Crystal record: RhZnSb (F-43m)

The starting structure is a calculated one from the Open Quantum Materials Database.

r2SCAN: meta-GGA DFT (our DFT code), gave the structure
HSE06: hybrid DFT (our DFT code), at the r2SCAN geometry
PBEsol: plane-wave DFT (our DFT code), relaxed for itself
PET-OMat-S: machine-learned potential, relaxed for itself

Computing times, on virtual CPUs of a shared AMD EPYC server
Method | k-points | One run
r2SCAN (our DFT code) | 10×10×10 | 17 s on 1 CPU
r2SCAN (VASP) | 10×10×10 | not given
PBEsol (our DFT code) | 10×10×10 | 23 s on 1 CPU
MVS (VASP) | 10×10×10 | not given
r2SCAN+D3(BJ) (our DFT code) | 10×10×10 | 13 s on 1 CPU
HSE06 (our DFT code) | 10×10×10 | 30 s on 6 CPUs
PET-OMat-S | n/a | under 1 s on 1 CPU
PBEsol+DMFT (w2dynamics) | 10×10×10 | not given
One run is the wall time to compute the 3-atom cell from scratch, at fixed geometry with those k-points, plus any analysis of its bands, orbitals and charges, which differs between methods. DMFT's k-points and times are for primitive cells, which can have fewer atoms, and one run covers its bands and all the iterations of its loop.

The Fermi velocity is from interpolated bands, which at times puts it 10 to 20% too low. HSE06 tends to make a metal's bands too wide and its moments too large, so a GGA is often nearer to measurement. The density of states is a broadened average over interpolated bands, and can be 20% or more from the value at the Fermi level itself.

The crystal is cubic (F-43m). Its primitive cell in extended XYZ format, in Å:
3
Lattice="0 3.0383 3.0383 3.0383 0 3.0383 3.0383 3.0383 0" pbc="T T T"
Zn 4.557 4.557 4.557
Rh 0 0 0
Sb 1.519 1.519 1.519

Property | Method and value
Formation energy (eV/atom) | r2SCAN gives −0.356, PBEsol gives −0.303, PET-OMat-S gives −0.319
Volume per atom (Å³) | r2SCAN gives 18.70, PBEsol gives 18.44, PET-OMat-S gives 19.35
Bulk modulus (GPa) | PBEsol gives 124, PET-OMat-S gives 110
Density of states at E_F (states/eV per atom) | r2SCAN gives 0.49, HSE06 gives 0.41, PBEsol gives 0.54
Shear modulus (GPa) | PBEsol gives 21, PET-OMat-S gives 14
Debye temperature from elasticity (K) | PBEsol gives 200, PET-OMat-S gives 166
Highest phonon at Γ (cm⁻¹) | PBEsol gives 193, PET-OMat-S gives 176
Mean Fermi velocity (10⁵ m/s) | r2SCAN gives 8.5, HSE06 gives 10.2, PBEsol gives 7.8

It has no band gap in r2SCAN. It has none in HSE06 either. Dynamical mean-field theory (PBEsol+DMFT in w2dynamics; U = 4.5 eV and J = 0.67 eV on Rh d; a static U of 2 eV on Sb p) describes the paramagnet at 600 K. Such results depend on U and J, and some true Mott insulators stay metals. The paramagnet is a Fermi liquid. It has a mass enhancement of 1.1 and no large unscreened d moment.

At 0 K, PBEsol finds no imaginary vibration at the zone centre.